Trigonal Ti4Nb3 from first principles

Ti4Nb3 was built from Ta4Nb3 (R-3m) by replacing Ta by Ti.

How was it computed?
r2SCAN: meta-GGA DFT (our DFT code), gave the structure
HSE06: hybrid DFT (our DFT code), relaxed for itself
PBEsol: plane-wave DFT (our DFT code), relaxed for itself
PET-OMAD-S: machine-learned potential, relaxed for itself

Computing times, on virtual CPUs of a shared AMD EPYC server
Method | k-points | One run
r2SCAN (our DFT code) | 10×10×10 | 78 s on 1 CPU
PBEsol (our DFT code) | 10×10×10 | 53 s on 1 CPU
SCAN (VASP) | 10×10×10 | not given
mBEEF (VASP) | 10×10×10 | not given
HSE06 (our DFT code) | 8×8×8 | 61 s on 8 CPUs
PET-OMAD-S | n/a | under 1 s on 1 CPU
One run is the wall time to compute the 7-atom cell from scratch, at fixed geometry with those k-points, plus any analysis of its bands, orbitals and charges, which differs between methods.

HSE06 tends to make a metal's bands too wide and its moments too large, so a GGA is often nearer to measurement. The density of states is a broadened average over interpolated bands, and can be 20% or more from the value at the Fermi level itself.

What does the calculation predict?
Formation energy (eV/atom): r2SCAN gives 0.073, HSE06 gives 0.115, PBEsol gives 0.055, PET-OMAD-S gives 0.059
Volume per atom (Å³): r2SCAN gives 17.47, HSE06 gives 17.40, PBEsol gives 16.86, PET-OMAD-S gives 16.76
Bulk modulus (GPa): PBEsol gives 136, PET-OMAD-S gives 115
Density of states at E_F (states/eV per atom): r2SCAN gives 1.37, HSE06 gives 0.94, PBEsol gives 1.51
Shear modulus (GPa): PBEsol gives 25, PET-OMAD-S gives 8
Debye temperature from elasticity (K): PBEsol gives 258, PET-OMAD-S gives 149

It has no band gap in r2SCAN, and the states at the Fermi level are mainly Ti d and Nb d. It has none in HSE06 either.

What is known of its stability?
At 0 K, PBEsol finds an imaginary vibration in a supercell of 448 atoms, which may only come from too few k-points, though PBEsol in the program VASP finds no imaginary vibration at the zone centre. In r2SCAN it is unstable against its elements.

Where are the atoms?
The crystal is trigonal (R-3m). Its primitive cell in fractional coordinates:
a, b, c = 4.828, 4.828, 6.666 Å; α, β, γ = 90°, 111.23°, 120°
Nb 0 0 0
Nb 0.8609 0.4305 0.2914
Nb 0.1391 0.5695 0.7086
Ti 0.2806 0.1403 0.4209
Ti 0.7194 0.8597 0.5791
Ti 0.5755 0.2878 0.8633
Ti 0.4245 0.7122 0.1367